Relaxed structures: Ba3In2Bi4

A uniaxial stress strained Ba3In2Bi4 along [001]. Positive strain is tensile. Indices refer to the conventional cell of the ordered crystal (C2/m). The atoms and the rest of the lattice relaxed, so that the only stress is the imposed one.

Ba3In2Bi4 (C2/m), relaxed in PBEsol (VASP):
{"group": "C2/m", "cell": {"a": 17.562, "b": 4.922, "c": 8.15, "beta": 108.33}, "sites": [["Ba", "2a", 0, 0, 0], ["Ba", "4i", 0.1337, 0, 0.5764], ["Bi", "4i", 0.0105, 0.5, 0.7001], ["Bi", "4i", 0.2138, 0, 0.2153], ["In", "4i", 0.1658, 0.5, 0.9902]]}

Ba3In2Bi4 (C2/m), +0.5% uniaxial strain along [001], relaxed in r2SCAN (VASP):
{"group": "C2/m", "cell": {"a": 18.009, "b": 4.898, "c": 8.449, "beta": 108.78}, "sites": [["Ba", "2a", 0, 0, 0], ["Ba", "4i", 0.1318, 0, 0.5644], ["Bi", "4i", 0.0176, 0.5, 0.7043], ["Bi", "4i", 0.2141, 0, 0.2107], ["In", "4i", 0.1675, 0.5, 0.986]]}

Ba3In2Bi4 (C2/m), +0.5% uniaxial strain along [001], relaxed in PBEsol (VASP):
{"group": "C2/m", "cell": {"a": 17.573, "b": 4.906, "c": 8.192, "beta": 108.4}, "sites": [["Ba", "2a", 0, 0, 0], ["Ba", "4i", 0.1337, 0, 0.5749], ["Bi", "4i", 0.0111, 0.5, 0.7], ["Bi", "4i", 0.2138, 0, 0.215], ["In", "4i", 0.166, 0.5, 0.9893]]}

Ba3In2Bi4 (C2/m), +1% uniaxial strain along [001], relaxed in r2SCAN (VASP):
{"group": "C2/m", "cell": {"a": 18.008, "b": 4.887, "c": 8.491, "beta": 108.87}, "sites": [["Ba", "2a", 0, 0, 0], ["Ba", "4i", 0.1316, 0, 0.5635], ["Bi", "4i", 0.0178, 0.5, 0.7042], ["Bi", "4i", 0.2141, 0, 0.2101], ["In", "4i", 0.1675, 0.5, 0.9852]]}

Ba3In2Bi4 (C2/m), +1% uniaxial strain along [001], relaxed in PBEsol (VASP):
{"group": "C2/m", "cell": {"a": 17.581, "b": 4.891, "c": 8.233, "beta": 108.46}, "sites": [["Ba", "2a", 0, 0, 0], ["Ba", "4i", 0.1337, 0, 0.5734], ["Bi", "4i", 0.0116, 0.5, 0.7], ["Bi", "4i", 0.2137, 0, 0.2146], ["In", "4i", 0.1661, 0.5, 0.9885]]}

Ba3In2Bi4 (C2/m), +1.5% uniaxial strain along [001], relaxed in r2SCAN (VASP):
{"group": "C2/m", "cell": {"a": 18.01, "b": 4.875, "c": 8.533, "beta": 108.99}, "sites": [["Ba", "2a", 0, 0, 0], ["Ba", "4i", 0.1314, 0, 0.5625], ["Bi", "4i", 0.018, 0.5, 0.7042], ["Bi", "4i", 0.214, 0, 0.2096], ["In", "4i", 0.1676, 0.5, 0.9844]]}

Ba3In2Bi4 (C2/m), +1.5% uniaxial strain along [001], relaxed in PBEsol (VASP):
{"group": "C2/m", "cell": {"a": 17.594, "b": 4.877, "c": 8.274, "beta": 108.56}, "sites": [["Ba", "2a", 0, 0, 0], ["Ba", "4i", 0.1335, 0, 0.5718], ["Bi", "4i", 0.0122, 0.5, 0.7001], ["Bi", "4i", 0.2137, 0, 0.2143], ["In", "4i", 0.1664, 0.5, 0.9879]]}

Ba3In2Bi4 (C2/m), +1.5% uniaxial strain along [001], other dimensions held, relaxed in r2SCAN (VASP):
{"group": "C2/m", "cell": {"a": 18.036, "b": 4.911, "c": 8.533, "beta": 108.94}, "sites": [["Ba", "2a", 0, 0, 0], ["Ba", "4i", 0.1316, 0, 0.5636], ["Bi", "4i", 0.0179, 0.5, 0.7042], ["Bi", "4i", 0.2139, 0, 0.2087], ["In", "4i", 0.1675, 0.5, 0.9849]]}

Ba3In2Bi4 (C2/m), +1.5% uniaxial strain along [001], other dimensions held, relaxed in PBEsol (VASP):
{"group": "C2/m", "cell": {"a": 17.587, "b": 4.922, "c": 8.274, "beta": 108.57}, "sites": [["Ba", "2a", 0, 0, 0], ["Ba", "4i", 0.1336, 0, 0.5733], ["Bi", "4i", 0.0116, 0.5, 0.7], ["Bi", "4i", 0.2136, 0, 0.2132], ["In", "4i", 0.1661, 0.5, 0.9885]]}
